Relaxed structures: VCuAl

Biaxial strain was applied to VCuAl in the (100) plane. Positive strain is tensile. The atoms and the rest of the lattice relaxed, so that the only stress is the imposed one.

VCuAl (P4/nmm), relaxed in PBEsol (VASP):
{"group": "P4/nmm", "origin": 2, "cell": {"a": 3.058, "c": 8.399}, "sites": [["Al", "2c", 0.25, 0.25, 0.2596], ["Cu", "2c", 0.25, 0.25, 0.5826], ["V", "2c", 0.25, 0.25, 0.9347]]}

VCuAl (P4/nmm), relaxed in BEEF-vdW (VASP):
{"group": "P4/nmm", "origin": 2, "cell": {"a": 3.099, "c": 8.529}, "sites": [["Al", "2c", 0.25, 0.25, 0.2566], ["Cu", "2c", 0.25, 0.25, 0.5849], ["V", "2c", 0.25, 0.25, 0.9339]]}

VCuAl (P4/nmm), -0.5% biaxial strain in the (100) plane, relaxed in r2SCAN (VASP):
{"group": "Pmmn", "origin": 2, "cell": {"a": 3.052, "b": 3.084, "c": 8.393}, "sites": [["Al", "2b", 0.25, 0.75, 0.7398], ["Cu", "2b", 0.25, 0.75, 0.4173], ["V", "2b", 0.25, 0.75, 0.0662]]}

VCuAl (P4/nmm), -0.5% biaxial strain in the (100) plane, relaxed in PBEsol (VASP):
{"group": "Pmmn", "origin": 2, "cell": {"a": 3.043, "b": 3.074, "c": 8.357}, "sites": [["Al", "2b", 0.25, 0.75, 0.7401], ["Cu", "2b", 0.25, 0.75, 0.4174], ["V", "2b", 0.25, 0.75, 0.0655]]}

VCuAl (P4/nmm), -0.5% biaxial strain in the (100) plane, relaxed in BEEF-vdW (VASP):
{"group": "Pmmn", "origin": 2, "cell": {"a": 3.083, "b": 3.115, "c": 8.487}, "sites": [["Al", "2b", 0.25, 0.75, 0.7431], ["Cu", "2b", 0.25, 0.75, 0.4152], ["V", "2b", 0.25, 0.75, 0.0662]]}

VCuAl (P4/nmm), -1% biaxial strain in the (100) plane, relaxed in r2SCAN (VASP):
{"group": "Pmmn", "origin": 2, "cell": {"a": 3.037, "b": 3.101, "c": 8.351}, "sites": [["Al", "2b", 0.25, 0.75, 0.7396], ["Cu", "2b", 0.25, 0.75, 0.4173], ["V", "2b", 0.25, 0.75, 0.0664]]}

VCuAl (P4/nmm), -1% biaxial strain in the (100) plane, relaxed in PBEsol (VASP):
{"group": "Pmmn", "origin": 2, "cell": {"a": 3.027, "b": 3.091, "c": 8.315}, "sites": [["Al", "2b", 0.25, 0.75, 0.7398], ["Cu", "2b", 0.25, 0.75, 0.4173], ["V", "2b", 0.25, 0.75, 0.0657]]}

VCuAl (P4/nmm), -1% biaxial strain in the (100) plane, relaxed in BEEF-vdW (VASP):
{"group": "Pmmn", "origin": 2, "cell": {"a": 3.068, "b": 3.132, "c": 8.445}, "sites": [["Al", "2b", 0.25, 0.75, 0.7427], ["Cu", "2b", 0.25, 0.75, 0.4152], ["V", "2b", 0.25, 0.75, 0.0665]]}

VCuAl (P4/nmm), -1.5% biaxial strain in the (100) plane, relaxed in r2SCAN (VASP):
{"group": "Pmmn", "origin": 2, "cell": {"a": 3.022, "b": 3.119, "c": 8.309}, "sites": [["Al", "2b", 0.25, 0.75, 0.7393], ["Cu", "2b", 0.25, 0.75, 0.4172], ["V", "2b", 0.25, 0.75, 0.0666]]}

VCuAl (P4/nmm), -1.5% biaxial strain in the (100) plane, relaxed in PBEsol (VASP):
{"group": "Pmmn", "origin": 2, "cell": {"a": 3.012, "b": 3.11, "c": 8.273}, "sites": [["Al", "2b", 0.25, 0.75, 0.7395], ["Cu", "2b", 0.25, 0.75, 0.4173], ["V", "2b", 0.25, 0.75, 0.066]]}

VCuAl (P4/nmm), -1.5% biaxial strain in the (100) plane, relaxed in BEEF-vdW (VASP):
{"group": "Pmmn", "origin": 2, "cell": {"a": 3.052, "b": 3.151, "c": 8.402}, "sites": [["Al", "2b", 0.25, 0.75, 0.7424], ["Cu", "2b", 0.25, 0.75, 0.4152], ["V", "2b", 0.25, 0.75, 0.0667]]}

VCuAl (P4/nmm), -1.5% biaxial strain in the (100) plane, other dimensions held, relaxed in r2SCAN (VASP):
{"group": "Pmmn", "origin": 2, "cell": {"a": 3.022, "b": 3.068, "c": 8.309}, "sites": [["Al", "2b", 0.25, 0.75, 0.7394], ["Cu", "2b", 0.25, 0.75, 0.4173], ["V", "2b", 0.25, 0.75, 0.0667]]}

VCuAl (P4/nmm), -1.5% biaxial strain in the (100) plane, other dimensions held, relaxed in PBEsol (VASP):
{"group": "Pmmn", "origin": 2, "cell": {"a": 3.012, "b": 3.058, "c": 8.273}, "sites": [["Al", "2b", 0.25, 0.75, 0.7396], ["Cu", "2b", 0.25, 0.75, 0.4175], ["V", "2b", 0.25, 0.75, 0.0661]]}

VCuAl (P4/nmm), -1.5% biaxial strain in the (100) plane, other dimensions held, relaxed in BEEF-vdW (VASP):
{"group": "Pmmn", "origin": 2, "cell": {"a": 3.052, "b": 3.099, "c": 8.402}, "sites": [["Al", "2b", 0.25, 0.75, 0.7424], ["Cu", "2b", 0.25, 0.75, 0.4155], ["V", "2b", 0.25, 0.75, 0.0668]]}
